Relaxed structures: CoNiCu2

Biaxial strain was applied to CoNiCu2 in the (001) plane. Positive strain is tensile. The atoms and the rest of the lattice relaxed, so that the only stress is the imposed one.

CoNiCu2 (P4mm), spin-polarized, relaxed in LDA (VASP):
{"group": "P4mm", "cell": {"a": 2.447, "c": 6.992}, "sites": [["Co", "1a", 0, 0, 0.0088], ["Cu", "1a", 0, 0, 0.4955], ["Cu", "1b", 0.5, 0.5, 0.7533], ["Ni", "1b", 0.5, 0.5, 0.2424]]}

CoNiCu2 (P4mm), -1.2% biaxial strain in the (001) plane, spin-polarized, relaxed in LDA (VASP):
{"group": "P4mm", "cell": {"a": 2.418, "c": 7.102}, "sites": [["Co", "1a", 0, 0, 0.0087], ["Cu", "1a", 0, 0, 0.4954], ["Cu", "1b", 0.5, 0.5, 0.7534], ["Ni", "1b", 0.5, 0.5, 0.2425]]}

CoNiCu2 (P4mm), -2.4% biaxial strain in the (001) plane, spin-polarized, relaxed in LDA (VASP):
{"group": "P4mm", "cell": {"a": 2.389, "c": 7.21}, "sites": [["Co", "1a", 0, 0, 0.0086], ["Cu", "1a", 0, 0, 0.4954], ["Cu", "1b", 0.5, 0.5, 0.7535], ["Ni", "1b", 0.5, 0.5, 0.2426]]}

CoNiCu2 (P4mm), -3.6% biaxial strain in the (001) plane, spin-polarized, relaxed in LDA (VASP):
{"group": "P4mm", "cell": {"a": 2.359, "c": 7.316}, "sites": [["Co", "1a", 0, 0, 0.0084], ["Cu", "1a", 0, 0, 0.4953], ["Cu", "1b", 0.5, 0.5, 0.7535], ["Ni", "1b", 0.5, 0.5, 0.2428]]}

CoNiCu2 (P4mm), -3.6% biaxial strain in the (001) plane, other dimensions held, spin-polarized, relaxed in LDA (VASP):
{"group": "P4mm", "cell": {"a": 2.359, "c": 6.993}, "sites": [["Co", "1a", 0, 0, 0.0074], ["Cu", "1a", 0, 0, 0.4962], ["Cu", "1b", 0.5, 0.5, 0.7527], ["Ni", "1b", 0.5, 0.5, 0.2437]]}
